Relaxed structures: NaPt3B

In NaPt3B, one Pt atom in 18 was replaced by Ga or Pd. All runs used one cell of 30 atoms, in which the atoms and the lattice relaxed.

Ga substituting for Pt in NaPt3B (P6/mmm), 1 in 18, relaxed in r2SCAN:
30
Lattice="2.7255 -4.8207 -5.542 -5.5376 -0.05 -5.542 2.7995 4.8489 -5.5293" pbc="T T T"
Na -0.045 -0.077 -13.873
Pt -1.434 -2.484 -12.408
Pt 2.658 0.062 -12.438
Pt -1.276 2.333 -12.438
Na -0.062 -0.107 -11.055
Pt 1.369 -2.405 -9.746
Pt -2.768 -0.017 -9.746
Pt 2.747 0.011 -9.739
Pt -1.365 2.385 -9.739
Pt 1.399 2.423 -9.713
Pt -1.411 -2.444 -9.648
B 0.046 -3.28 -8.388
B -2.863 -1.6 -8.388
B 2.747 -1.595 -8.3
Na 0.027 0.046 -8.32
B -2.755 1.581 -8.3
B 2.804 1.603 -8.289
B -0.014 3.23 -8.289
Pt 1.265 -2.364 -6.91
Pt -2.679 -0.087 -6.91
Pt 2.761 0.008 -6.887
Pt -1.374 2.395 -6.887
Pt 1.417 2.455 -6.888
Ga -1.41 -2.442 -6.665
Na 0.045 0.077 -5.513
Pt 1.351 -2.415 -4.224
Pt -2.766 -0.038 -4.224
Pt 1.402 2.428 -4.191
Na -0.001 -0.001 -2.763
Na -0.001 -0.001 -0.014

Ga substituting for Pt in NaPt3B (P6/mmm), 1 in 18, relaxed in PBEsol:
30
Lattice="2.7181 -4.8038 -5.5178 -5.5193 -0.0479 -5.5178 2.7839 4.8219 -5.5004" pbc="T T T"
Na -0.046 -0.079 -13.807
Pt 2.655 0.045 -12.375
Pt -1.288 2.322 -12.375
Pt -1.427 -2.471 -12.34
Na -0.06 -0.103 -11.004
Pt 1.364 -2.399 -9.705
Pt -2.76 -0.018 -9.705
Pt 2.737 0.004 -9.697
Pt -1.365 2.372 -9.697
Pt 1.389 2.406 -9.672
Pt -1.405 -2.434 -9.604
B 0.05 -3.272 -8.345
B -2.858 -1.593 -8.345
B 2.74 -1.596 -8.261
Na 0.022 0.037 -8.28
B -2.752 1.575 -8.261
B 2.787 1.591 -8.252
B -0.016 3.209 -8.252
Pt 1.27 -2.363 -6.875
Pt -2.682 -0.082 -6.875
Pt 2.749 0.002 -6.851
Pt -1.373 2.381 -6.851
Pt 1.404 2.432 -6.85
Ga -1.405 -2.433 -6.649
Na 0.038 0.067 -5.487
Pt 1.349 -2.407 -4.21
Pt -2.759 -0.036 -4.21
Pt 1.394 2.414 -4.172
Na -0.001 -0.002 -2.749
Na -0.001 -0.001 -0.014

Pd substituting for Pt in NaPt3B (P6/mmm), 1 in 18, relaxed in r2SCAN:
30
Lattice="2.7793 -4.8139 -5.5206 -5.5586 0 -5.5206 2.7813 4.8173 -5.5226" pbc="T T T"
Na 0.002 0.004 -13.805
Pt -1.38 -2.391 -12.372
Pt 2.785 0.006 -12.389
Pt -1.387 2.415 -12.389
Na 0 -0.001 -11.039
Pt -1.39 -2.407 -9.67
Pt 1.392 -2.403 -9.707
Pt -2.777 0.004 -9.707
Pt 2.778 0.004 -9.712
Pt -1.386 2.408 -9.712
Pt 1.391 2.41 -9.692
B 0.017 -3.221 -8.289
B -2.798 -1.595 -8.289
B 2.781 -1.6 -8.281
Na 0 0 -8.282
B -2.776 1.608 -8.281
B 2.783 1.606 -8.284
B -0.001 3.213 -8.284
Pt 1.388 -2.411 -6.867
Pt -2.782 -0.003 -6.867
Pt 2.779 0.003 -6.861
Pt -1.387 2.409 -6.861
Pd -1.39 -2.408 -6.837
Pt 1.384 2.397 -6.85
Na 0.001 0.002 -5.519
Pt 1.385 -2.408 -4.194
Pt -2.778 -0.004 -4.194
Pt 1.391 2.41 -4.179
Na 0.001 0.002 -2.761
Na 0.001 0.002 -0.001

Pd substituting for Pt in NaPt3B (P6/mmm), 1 in 18, relaxed in PBEsol:
30
Lattice="2.7679 -4.7914 -5.4965 -5.5334 0.0014 -5.4965 2.7693 4.7965 -5.5003" pbc="T T T"
Na 0.004 0.007 -13.745
Pt -1.374 -2.38 -12.316
Pt 2.774 0.009 -12.332
Pt -1.379 2.406 -12.332
Na 0.002 0.004 -10.993
Pt 1.386 -2.391 -9.668
Pt -2.764 0.004 -9.668
Pt 2.767 0.005 -9.673
Pt -1.379 2.399 -9.673
Pt 1.386 2.4 -9.659
Pt -1.382 -2.394 -9.636
B 0.015 -3.203 -8.25
B -2.781 -1.589 -8.25
B 2.769 -1.592 -8.245
Na 0 0.001 -8.246
B -2.763 1.602 -8.245
B 2.771 1.601 -8.25
B 0.001 3.2 -8.25
Pd -1.383 -2.395 -6.811
Pt 1.383 -2.398 -6.832
Pt -2.768 -0.001 -6.832
Pt 2.768 0.005 -6.828
Pt -1.38 2.4 -6.828
Pt 1.379 2.389 -6.821
Na 0.001 0.001 -5.496
Pt 1.381 -2.396 -4.177
Pt -2.766 -0.003 -4.177
Pt 1.385 2.399 -4.165
Na 0.001 0.002 -2.749
Na 0.001 0.002 -0.001
